Relaxed structures: YNi2Sb

Superlattices of YNi2Sb and LuNi2Sb were built with (0001) interfaces. Each has n planes of Y and then n of Lu, and n was varied. Indices refer to the conventional cell of the ordered crystal (P63/mmc). Each stands free: its atoms and lattice relaxed, so the two kinds of layer share one in-plane lattice. The two pure crystals are given unstrained, in the same structure.

YLuNi4Sb2 (P-6m2), 1 + 1 superlattice, relaxed in PBEsol (VASP):
{"group": "P-6m2", "cell": {"a": 4.246, "c": 8.545}, "sites": [["Lu", "1a", 0, 0, 0], ["Ni", "2g", 0, 0, 0.333], ["Ni", "2h", "1/3", "2/3", 0.1582], ["Sb", "2i", "2/3", "1/3", 0.2469], ["Y", "1d", "1/3", "2/3", 0.5]]}

YLuNi4Sb2 (P-3m1), 2 + 2 superlattice, relaxed in PBEsol (VASP):
{"group": "P-3m1", "cell": {"a": 4.246, "c": 17.081}, "sites": [["Lu", "2d", "1/3", "2/3", 0.8764], ["Ni", "2d", "1/3", "2/3", 0.0437], ["Ni", "2d", "1/3", "2/3", 0.2021], ["Ni", "2d", "1/3", "2/3", 0.5437], ["Ni", "2d", "1/3", "2/3", 0.7104], ["Sb", "1a", 0, 0, 0], ["Sb", "1b", 0, 0, 0.5], ["Sb", "2c", 0, 0, 0.2466], ["Y", "2d", "1/3", "2/3", 0.3736]]}

LuNi2Sb (P63/mmc), relaxed in PBEsol (VASP):
{"group": "P6_3/mmc", "cell": {"a": 4.232, "c": 8.442}, "sites": [["Lu", "2c", "1/3", "2/3", 0.25], ["Ni", "4f", "1/3", "2/3", 0.5892], ["Sb", "2a", 0, 0, 0]]}
